Computed properties of Li2IrReO6 (R-3)

The starting structure is that of LiOsO3 (R-3c), with Os replaced by equal parts of Re and Ir in one ordered arrangement.

How was it computed?
Quantum ESPRESSO relaxed the cell in PBE, with GBRV 1.5 ultrasoft PBE pseudopotentials, cutoffs of 45 Ry for the orbitals and 360 Ry for the density, and Gaussian smearing of 0.02 eV. A copy was also relaxed with the machine-learned potential MACE-MPA-0.

Computing times, on virtual CPUs of a shared server
Method | k-points | One run
PBE (Quantum ESPRESSO) | 6×6×6 | 2.4 min on 2 CPUs
r2SCAN (VASP) | 6×6×6 | not given
HSE06 (VASP) | 3×3×3 | not given
MACE-MPA-0 | n/a | under 1 s on 1 CPU
One run is the wall time to compute the 10-atom cell from scratch, at fixed geometry with those k-points, plus any analysis of its bands, orbitals and charges, which differs between methods.

Where are the atoms?
The crystal is trigonal (R-3). Its primitive cell in fractional coordinates:
a, b, c = 5.341, 5.341, 5.341 Å; α, β, γ = 57.45°, 57.45°, 57.45°
Li 0.7271 0.7271 0.7271
Li 0.2729 0.2729 0.2729
O 0.385 0.7375 0.1314
O 0.1314 0.385 0.7375
O 0.7375 0.1314 0.385
O 0.8686 0.615 0.2625
O 0.2625 0.8686 0.615
O 0.615 0.2625 0.8686
Re 0.5 0.5 0.5
Ir 0 0 0

Li has 3 O at 1.94 Å; Re has 6 O at 1.91 Å; Ir has 6 O at 2.02 Å.

What does the calculation predict?
Property | Method and value
Formation energy (eV/atom) | PBE gives −1.516, MACE-MPA-0 gives −1.630
Bulk modulus (GPa) | PBE gives 160, MACE-MPA-0 gives 152
Shear modulus (GPa) | PBE gives 88, MACE-MPA-0 gives 74

What is known of its stability?
At 0 K, PBE finds no imaginary vibration at the zone centre.